Monoclinic Ta2W2S5Se3 from first principles

The starting structure is that of WS2 (P6_3/mmc), with 3/8 of the S replaced by Se and 1/2 of the W replaced by Ta in one ordered arrangement.

Structure relaxed by PBE+D3(BJ) in the program GPAW.

Computing times, on virtual CPUs of a shared server
Method | k-points | One run
PBE+D3(BJ) (GPAW) | 9×6×9 | 11 min on 8 CPUs
r2SCAN (VASP) | 9×6×9 | not given
One run is the wall time to compute the 12-atom cell from scratch, at fixed geometry with those k-points, plus any analysis of its bands, orbitals and charges, which differs between methods.

The density of states is a broadened average over interpolated bands, and can be 20% or more from the value at the Fermi level itself. The formation energy's elemental references include the S8 molecule. The k-mesh alone can make changes of about 3% in the density of states, so its trend here is hardly resolved.

The crystal is monoclinic, Cm (No. 8), with a = 25.134 Å, b = 3.281 Å, c = 5.680 Å, β = 102.8°. Its sites are S 2a (0.3092, 0, 0.970), 2a (0.4386, 0, 0.098), 2a (0.6898, 0, 0.032), 2a (0.0645, 0, 0.399), 2a (0.1904, 0, 0.521); Se 2a (0.5571, 0, 0.900), 2a (0.8058, 0, 0.473), 2a (0.9418, 0, 0.605); Ta 2a (0.1277, 0, 0.798), 2a (0.8738, 0, 0.189); W 2a (0.6273, 0, 0.301), 2a (0.3739, 0, 0.715).

Property | PBE+D3(BJ)
Formation energy (eV/atom) | −0.921
Volume per atom (Å³) | 19.03
Density of states within 0.4 eV of E_F (states/eV per atom) | 0.41

It has no band gap in PBE+D3(BJ), and the states at the Fermi level are mainly Ta d and W d.